Relaxed structures: RbKMgH4

One point defect at a time was put into RbKMgH4: Rb-on-K antisite; K interstitial. The perfect cell has 63 atoms. Its lattice was held, and the atoms relaxed.

RbKMgH4 (I4mm), relaxed in r2SCAN (our DFT code):
{"group": "I4mm", "cell": {"a": 4.08, "c": 13.914}, "sites": [["H", "2a", 0, 0, 0.5061], ["H", "2a", 0, 0, 0.7924], ["H", "4b", 0, 0.5, 0.1508], ["K", "2a", 0, 0, 0.2877], ["Mg", "2a", 0, 0, 0.6498], ["Rb", "2a", 0, 0, 0.0012]]}

RbKMgH4 (I4mm), relaxed in GAM (VASP):
{"group": "I4mm", "cell": {"a": 4.136, "c": 14.03}, "sites": [["H", "2a", 0, 0, 0.506], ["H", "2a", 0, 0, 0.7923], ["H", "4b", 0, 0.5, 0.1509], ["K", "2a", 0, 0, 0.2878], ["Mg", "2a", 0, 0, 0.6499], ["Rb", "2a", 0, 0, 0.0011]]}

RbKMgH4 (I4mm), relaxed in r2SCAN+D3(BJ) (our DFT code):
{"group": "I4mm", "cell": {"a": 4.045, "c": 13.75}, "sites": [["H", "2a", 0, 0, 0.5046], ["H", "2a", 0, 0, 0.7933], ["H", "4b", 0, 0.5, 0.1508], ["K", "2a", 0, 0, 0.2893], ["Mg", "2a", 0, 0, 0.6497], ["Rb", "2a", 0, 0, 0.0003]]}

A neutral Rb-on-K antisite in RbKMgH4 (I4mm), 63-atom cell, relaxed in r2SCAN (our DFT code):
{"group": "I4mm", "cell": {"a": 12.239, "c": 13.914}, "sites": [["H", "2a", 0, 0, 0.1757], ["H", "2a", 0, 0, 0.4599], ["H", "4b", 0, 0.5, 0.3167], ["H", "8c", 0.1667, 0.1667, 0.6728], ["H", "8c", 0.1699, 0.1699, 0.9588], ["H", "8d", 0, 0.1667, 0.318], ["H", "8d", 0, 0.1679, 0.818], ["H", "8d", 0, 0.3328, 0.172], ["H", "8d", 0, 0.3339, 0.4587], ["H", "16e", 0.1661, 0.333, 0.3166], ["K", "8c", 0.1666, 0.1666, 0.4546], ["K", "8d", 0, 0.3344, 0.9538], ["Mg", "2a", 0, 0, 0.3174], ["Mg", "8c", 0.1674, 0.1674, 0.8163], ["Mg", "8d", 0, 0.3331, 0.316], ["Rb", "2a", 0, 0, 0.669], ["Rb", "2a", 0, 0, 0.9633], ["Rb", "8c", 0.1668, 0.1668, 0.1681], ["Rb", "8d", 0, 0.3333, 0.6675]]}

A neutral Rb-on-K antisite in RbKMgH4 (I4mm), 63-atom cell, relaxed in PBEsol (our DFT code):
{"group": "I4mm", "cell": {"a": 12.161, "c": 13.771}, "sites": [["H", "2a", 0, 0, 0.1739], ["H", "2a", 0, 0, 0.4613], ["H", "4b", 0, 0.5, 0.3165], ["H", "8c", 0.1667, 0.1667, 0.6711], ["H", "8c", 0.1697, 0.1697, 0.9601], ["H", "8d", 0, 0.1667, 0.3177], ["H", "8d", 0, 0.1678, 0.8177], ["H", "8d", 0, 0.3329, 0.1705], ["H", "8d", 0, 0.3339, 0.4601], ["H", "16e", 0.1662, 0.333, 0.3164], ["K", "8c", 0.1666, 0.1666, 0.4548], ["K", "8d", 0, 0.3343, 0.9542], ["Mg", "2a", 0, 0, 0.3172], ["Mg", "8c", 0.1673, 0.1673, 0.8161], ["Mg", "8d", 0, 0.3331, 0.3158], ["Rb", "2a", 0, 0, 0.6695], ["Rb", "2a", 0, 0, 0.9623], ["Rb", "8c", 0.1668, 0.1668, 0.1688], ["Rb", "8d", 0, 0.3333, 0.6682]]}

A neutral Rb-on-K antisite in RbKMgH4 (I4mm), 63-atom cell, relaxed in GAM (VASP):
{"group": "I4mm", "cell": {"a": 12.407, "c": 14.03}, "sites": [["H", "2a", 0, 0, 0.1754], ["H", "2a", 0, 0, 0.4595], ["H", "4b", 0, 0.5, 0.3169], ["H", "8c", 0.1667, 0.1667, 0.6727], ["H", "8c", 0.1697, 0.1697, 0.9586], ["H", "8d", 0, 0.1668, 0.3181], ["H", "8d", 0, 0.1679, 0.8179], ["H", "8d", 0, 0.3329, 0.1719], ["H", "8d", 0, 0.334, 0.4587], ["H", "16e", 0.1661, 0.333, 0.3167], ["K", "8c", 0.1666, 0.1666, 0.4546], ["K", "8d", 0, 0.3344, 0.9538], ["Mg", "2a", 0, 0, 0.3172], ["Mg", "8c", 0.1674, 0.1674, 0.8164], ["Mg", "8d", 0, 0.3331, 0.3162], ["Rb", "2a", 0, 0, 0.6688], ["Rb", "2a", 0, 0, 0.9624], ["Rb", "8c", 0.167, 0.167, 0.1682], ["Rb", "8d", 0, 0.3334, 0.6675]]}

A neutral Rb-on-K antisite in RbKMgH4 (I4mm), 63-atom cell, relaxed in r2SCAN+D3(BJ) (our DFT code):
{"group": "I4mm", "cell": {"a": 12.134, "c": 13.75}, "sites": [["H", "2a", 0, 0, 0.175], ["H", "2a", 0, 0, 0.461], ["H", "4b", 0, 0.5, 0.3166], ["H", "8c", 0.1667, 0.1667, 0.6713], ["H", "8c", 0.17, 0.17, 0.9596], ["H", "8d", 0, 0.1668, 0.3181], ["H", "8d", 0, 0.1679, 0.8178], ["H", "8d", 0, 0.3328, 0.1705], ["H", "8d", 0, 0.334, 0.4596], ["H", "16e", 0.1661, 0.333, 0.3165], ["K", "8c", 0.1666, 0.1666, 0.4561], ["K", "8d", 0, 0.3343, 0.9554], ["Mg", "2a", 0, 0, 0.3176], ["Mg", "8c", 0.1675, 0.1675, 0.8162], ["Mg", "8d", 0, 0.3331, 0.316], ["Rb", "2a", 0, 0, 0.6681], ["Rb", "2a", 0, 0, 0.9644], ["Rb", "8c", 0.1666, 0.1666, 0.1672], ["Rb", "8d", 0, 0.3334, 0.6666]]}

A neutral K interstitial in RbKMgH4 (I4mm), 63-atom cell, relaxed in r2SCAN (our DFT code):
{"group": "Imm2", "cell": {"a": 12.239, "b": 12.239, "c": 13.914}, "sites": [["H", "2a", 0, 0, 0.3098], ["H", "2a", 0, 0, 0.8416], ["H", "2b", 0, 0.5, 0.1718], ["H", "2b", 0, 0.5, 0.4574], ["H", "4c", 0.1613, 0, 0.6815], ["H", "4c", 0.1656, 0.5, 0.8167], ["H", "4c", 0.1663, 0.5, 0.3176], ["H", "4c", 0.1819, 0, 0.965], ["H", "4d", 0, 0.1626, 0.4561], ["H", "4d", 0, 0.163, 0.1648], ["H", "4d", 0, 0.3309, 0.3142], ["H", "4d", 0, 0.3389, 0.8149], ["H", "8e", 0.1645, 0.3312, 0.6732], ["H", "8e", 0.1652, 0.1687, 0.822], ["H", "8e", 0.1664, 0.1657, 0.3149], ["H", "8e", 0.1674, 0.3395, 0.9576], ["K", "2a", 0, 0, 0.0429], ["K", "2b", 0, 0.5, 0.9519], ["K", "4c", 0.1661, 0, 0.4538], ["K", "4d", 0, 0.2046, 0.9475], ["K", "8e", 0.1639, 0.3305, 0.4542], ["Mg", "2b", 0, 0.5, 0.3154], ["Mg", "4c", 0.1683, 0, 0.8237], ["Mg", "4d", 0, 0.1652, 0.3128], ["Mg", "8e", 0.1677, 0.3347, 0.8155], ["Rb", "2b", 0, 0.5, 0.6666], ["Rb", "4c", 0.1888, 0, 0.177], ["Rb", "4d", 0, 0.1666, 0.6702], ["Rb", "8e", 0.1699, 0.3349, 0.1686]]}

A neutral K interstitial in RbKMgH4 (I4mm), 63-atom cell, relaxed in PBEsol (our DFT code):
{"group": "Imm2", "cell": {"a": 12.161, "b": 12.161, "c": 13.771}, "sites": [["H", "2a", 0, 0, 0.3089], ["H", "2a", 0, 0, 0.8424], ["H", "2b", 0, 0.5, 0.1702], ["H", "2b", 0, 0.5, 0.4589], ["H", "4c", 0.1611, 0, 0.6799], ["H", "4c", 0.1652, 0.5, 0.8166], ["H", "4c", 0.1665, 0.5, 0.3174], ["H", "4c", 0.1825, 0, 0.9667], ["H", "4d", 0, 0.1626, 0.4574], ["H", "4d", 0, 0.1633, 0.1633], ["H", "4d", 0, 0.3312, 0.314], ["H", "4d", 0, 0.3392, 0.8142], ["H", "8e", 0.1646, 0.3312, 0.6711], ["H", "8e", 0.1649, 0.1686, 0.8218], ["H", "8e", 0.1664, 0.1658, 0.3146], ["H", "8e", 0.1675, 0.3395, 0.9591], ["K", "2a", 0, 0, 0.0428], ["K", "2b", 0, 0.5, 0.9519], ["K", "4c", 0.1661, 0, 0.4539], ["K", "4d", 0, 0.2054, 0.9477], ["K", "8e", 0.1641, 0.3305, 0.4545], ["Mg", "2b", 0, 0.5, 0.3153], ["Mg", "4c", 0.1681, 0, 0.8237], ["Mg", "4d", 0, 0.1654, 0.3125], ["Mg", "8e", 0.1677, 0.3346, 0.8151], ["Rb", "2b", 0, 0.5, 0.6674], ["Rb", "4c", 0.1886, 0, 0.1777], ["Rb", "4d", 0, 0.1666, 0.671], ["Rb", "8e", 0.17, 0.335, 0.1694]]}

A neutral K interstitial in RbKMgH4 (I4mm), 63-atom cell, relaxed in GAM (VASP):
{"group": "Imm2", "cell": {"a": 12.407, "b": 12.407, "c": 14.03}, "sites": [["H", "2a", 0, 0, 0.3114], ["H", "2a", 0, 0, 0.8405], ["H", "2b", 0, 0.5, 0.1724], ["H", "2b", 0, 0.5, 0.4569], ["H", "4c", 0.1614, 0, 0.6816], ["H", "4c", 0.1661, 0.5, 0.8165], ["H", "4c", 0.1661, 0.5, 0.3174], ["H", "4c", 0.1816, 0, 0.9636], ["H", "4d", 0, 0.1621, 0.1649], ["H", "4d", 0, 0.1629, 0.4567], ["H", "4d", 0, 0.3302, 0.3145], ["H", "4d", 0, 0.3392, 0.8144], ["H", "8e", 0.165, 0.3317, 0.6732], ["H", "8e", 0.165, 0.1693, 0.8222], ["H", "8e", 0.1663, 0.1654, 0.3153], ["H", "8e", 0.1665, 0.3399, 0.9574], ["K", "2a", 0, 0, 0.0407], ["K", "2b", 0, 0.5, 0.9511], ["K", "4c", 0.1664, 0, 0.4547], ["K", "4d", 0, 0.2069, 0.9466], ["K", "8e", 0.1644, 0.331, 0.4543], ["Mg", "2b", 0, 0.5, 0.3155], ["Mg", "4c", 0.1686, 0, 0.823], ["Mg", "4d", 0, 0.165, 0.3139], ["Mg", "8e", 0.1681, 0.3348, 0.8153], ["Rb", "2b", 0, 0.5, 0.6668], ["Rb", "4c", 0.1884, 0, 0.1778], ["Rb", "4d", 0, 0.167, 0.67], ["Rb", "8e", 0.1692, 0.3345, 0.1688]]}

A neutral K interstitial in RbKMgH4 (I4mm), 63-atom cell, relaxed in r2SCAN+D3(BJ) (our DFT code):
{"group": "Imm2", "cell": {"a": 12.134, "b": 12.134, "c": 13.75}, "sites": [["H", "2a", 0, 0, 0.3096], ["H", "2a", 0, 0, 0.8415], ["H", "2b", 0, 0.5, 0.1699], ["H", "2b", 0, 0.5, 0.4583], ["H", "4c", 0.1614, 0, 0.6798], ["H", "4c", 0.1653, 0.5, 0.8168], ["H", "4c", 0.1662, 0.5, 0.3172], ["H", "4c", 0.1829, 0, 0.9657], ["H", "4d", 0, 0.1626, 0.4571], ["H", "4d", 0, 0.1636, 0.1638], ["H", "4d", 0, 0.3312, 0.3142], ["H", "4d", 0, 0.339, 0.8149], ["H", "8e", 0.1643, 0.331, 0.6717], ["H", "8e", 0.1651, 0.1686, 0.822], ["H", "8e", 0.1664, 0.1658, 0.3149], ["H", "8e", 0.1679, 0.3397, 0.9587], ["K", "2a", 0, 0, 0.0425], ["K", "2b", 0, 0.5, 0.9535], ["K", "4c", 0.166, 0, 0.4556], ["K", "4d", 0, 0.2054, 0.9492], ["K", "8e", 0.1638, 0.3305, 0.4556], ["Mg", "2b", 0, 0.5, 0.3152], ["Mg", "4c", 0.1684, 0, 0.8236], ["Mg", "4d", 0, 0.1653, 0.3126], ["Mg", "8e", 0.1677, 0.3346, 0.8155], ["Rb", "2b", 0, 0.5, 0.6657], ["Rb", "4c", 0.1891, 0, 0.1761], ["Rb", "4d", 0, 0.1664, 0.6693], ["Rb", "8e", 0.1699, 0.3349, 0.1677]]}
